Relaxed structures: Ag7Al

One point defect at a time was put into Ag7Al: Al vacancy; Al interstitial. The perfect cell has 32 atoms. Its lattice was held, and the atoms relaxed.

Ag7Al (Fm-3m), relaxed in r2SCAN+rVV10:
{"group": "Fm-3m", "cell": {"a": 8.114}, "sites": [["Ag", "4a", 0, 0, 0], ["Ag", "24d", 0, 0.25, 0.25], ["Al", "4b", 0, 0, 0.5]]}

A neutral Al vacancy in Ag7Al (Fm-3m), 32-atom cell, relaxed in r2SCAN:
{"group": "Pm-3m", "cell": {"a": 8.163}, "sites": [["Ag", "1a", 0, 0, 0], ["Ag", "3c", 0, 0.5, 0.5], ["Ag", "12i", 0, 0.2506, 0.2506], ["Ag", "12j", 0.2511, 0.2511, 0.5], ["Al", "3d", 0, 0, 0.5]]}

A neutral Al vacancy in Ag7Al (Fm-3m), 32-atom cell, relaxed in PBEsol:
{"group": "Pm-3m", "cell": {"a": 8.078}, "sites": [["Ag", "1a", 0, 0, 0], ["Ag", "3c", 0, 0.5, 0.5], ["Ag", "12i", 0, 0.2506, 0.2506], ["Ag", "12j", 0.2511, 0.2511, 0.5], ["Al", "3d", 0, 0, 0.5]]}

A neutral Al vacancy in Ag7Al (Fm-3m), 32-atom cell, relaxed in r2SCAN+rVV10:
{"group": "Pm-3m", "cell": {"a": 8.114}, "sites": [["Ag", "1a", 0, 0, 0], ["Ag", "3c", 0, 0.5, 0.5], ["Ag", "12i", 0, 0.2506, 0.2506], ["Ag", "12j", 0.2515, 0.2515, 0.5], ["Al", "3d", 0, 0, 0.5]]}

A neutral Al interstitial in Ag7Al (Fm-3m), 32-atom cell, relaxed in r2SCAN:
{"group": "P4/mmm", "cell": {"a": 8.163, "c": 8.163}, "sites": [["Ag", "1a", 0, 0, 0], ["Ag", "1c", 0.5, 0.5, 0], ["Ag", "2e", 0, 0.5, 0.5], ["Ag", "4j", 0.2593, 0.2593, 0], ["Ag", "4k", 0.2213, 0.2213, 0.5], ["Ag", "8s", 0, 0.2815, 0.2273], ["Ag", "8t", 0.2603, 0.5, 0.2677], ["Al", "1d", 0.5, 0.5, 0.5], ["Al", "2f", 0, 0.5, 0], ["Al", "2g", 0, 0, 0.3483]]}

A neutral Al interstitial in Ag7Al (Fm-3m), 32-atom cell, relaxed in PBEsol:
{"group": "P4/mmm", "cell": {"a": 8.078, "c": 8.078}, "sites": [["Ag", "1a", 0, 0, 0], ["Ag", "1c", 0.5, 0.5, 0], ["Ag", "2e", 0, 0.5, 0.5], ["Ag", "4j", 0.2588, 0.2588, 0], ["Ag", "4k", 0.2225, 0.2225, 0.5], ["Ag", "8s", 0, 0.2817, 0.2282], ["Ag", "8t", 0.2603, 0.5, 0.2669], ["Al", "1d", 0.5, 0.5, 0.5], ["Al", "2f", 0, 0.5, 0], ["Al", "2g", 0, 0, 0.3479]]}

A neutral Al interstitial in Ag7Al (Fm-3m), 32-atom cell, relaxed in r2SCAN+rVV10:
{"group": "P4/mmm", "cell": {"a": 8.114, "c": 8.114}, "sites": [["Ag", "1a", 0, 0, 0], ["Ag", "1c", 0.5, 0.5, 0], ["Ag", "2e", 0, 0.5, 0.5], ["Ag", "4j", 0.2593, 0.2593, 0], ["Ag", "4k", 0.2223, 0.2223, 0.5], ["Ag", "8s", 0, 0.2812, 0.2276], ["Ag", "8t", 0.2601, 0.5, 0.2673], ["Al", "1d", 0.5, 0.5, 0.5], ["Al", "2f", 0, 0.5, 0], ["Al", "2g", 0, 0, 0.3486]]}
